Relaxed structures: TiGaF5

In TiGaF5, one F atom in 20 (site 3 of 3) was replaced by O or Cl. All runs used one cell of 28 atoms, in which the atoms and the lattice relaxed.

TiGaF5 (C2/c), relaxed in HSE06:
{"group": "C2/c", "cell": {"a": 8.654, "b": 7.824, "c": 7.553, "beta": 103.98}, "sites": [["F", "4e", 0, 0.0638, 0.75], ["F", "8f", 0.0452, 0.2237, 0.0756], ["F", "8f", 0.2117, 0.0472, 0.5461], ["Ga", "4e", 0, 0.4513, 0.25], ["Ti", "4a", 0, 0, 0]]}

TiGaF5 (C2/c), relaxed in HSEsol:
{"group": "C2/c", "cell": {"a": 8.433, "b": 7.564, "c": 7.434, "beta": 104.47}, "sites": [["F", "4e", 0, 0.0717, 0.75], ["F", "8f", 0.0551, 0.2263, 0.0847], ["F", "8f", 0.2148, 0.0571, 0.5443], ["Ga", "4e", 0, 0.4593, 0.25], ["Ti", "4a", 0, 0, 0]]}

Cl substituting for F (site 3 of 3) in TiGaF5 (C2/c), 1 in 20, relaxed in PBEsol:
28
Lattice="-0.4807 -7.5036 -0.1558 -1.6057 3.4728 -7.0108 9.1603 0.6067 0.2428" pbc="T T T"
F 4.552 -0.007 -6.624
F 2.789 1.9 -6.511
F 7.112 -1.753 -6.354
F 0.04 3.115 -6.354
Ga 1.501 -3.972 -5.339
F 6.285 -4.061 -5.195
F 2.326 -0.405 -5.17
Ga 6.534 -0.257 -4.706
F 4.88 -1.947 -4.365
F -0.176 -0.248 -4.197
F 1.368 1.808 -3.969
F 3.96 -4.379 -3.866
Ti 5.467 -3.467 -3.538
Ti 1.473 0.004 -3.465
Cl 7.466 -2.238 -3.11
F 1.557 -1.774 -2.957
F 6.221 -4.931 -2.681
F 3.061 0.352 -2.673
F 4.788 -2.856 -1.828
Ga 0.796 -3.571 -1.706
F 0.6 0.43 -1.734
Ga 5.634 0.74 -1.746
F 6.886 -6.748 -0.465
F 4.332 -5.154 -0.519
F -0.099 -1.861 -0.538
F 2.591 -3.217 -0.381
Ti 4.404 -3.373 0.026
Ti 9.114 0.516 0.239

Cl substituting for F (site 3 of 3) in TiGaF5 (C2/c), 1 in 20, relaxed in HSE06 (doubtful: it relaxed to a cell whose proportions differ from the given one's by over 8%):
28
Lattice="-0.7655 -8.1392 -0.3625 -1.8089 3.5306 -7.2382 9.2899 0.9952 0.6739" pbc="T T T"
F 4.219 -0.12 -6.588
F 2.465 1.786 -6.583
F -0.203 3.172 -6.498
F 6.72 -1.936 -6.387
Ga 0.861 -4.657 -5.499
F 1.874 -0.514 -5.338
F 5.849 -4.185 -5.225
Ga 6.152 -0.374 -4.788
F 4.7 -2.031 -4.221
F 0.99 1.707 -4.09
F -0.393 -0.461 -3.903
F 3.704 -4.373 -3.6
Ti 5.295 -3.594 -3.451
Ti 1.315 -0.05 -3.517
Cl 7.366 -2.462 -3.201
F 2.994 0.438 -3.099
F 1.617 -1.782 -2.93
F 6.028 -5.124 -2.736
Ga 0.844 -3.594 -1.837
F 4.841 -2.986 -1.664
F 0.747 0.426 -1.68
Ga 5.81 1.179 -1.428
F -0.1 -1.835 -0.552
F 6.786 -6.96 -0.379
F 4.279 -5.273 -0.42
F 2.537 -3.348 -0.419
Ti 4.31 -3.507 0.151
Ti 9.247 0.909 0.665
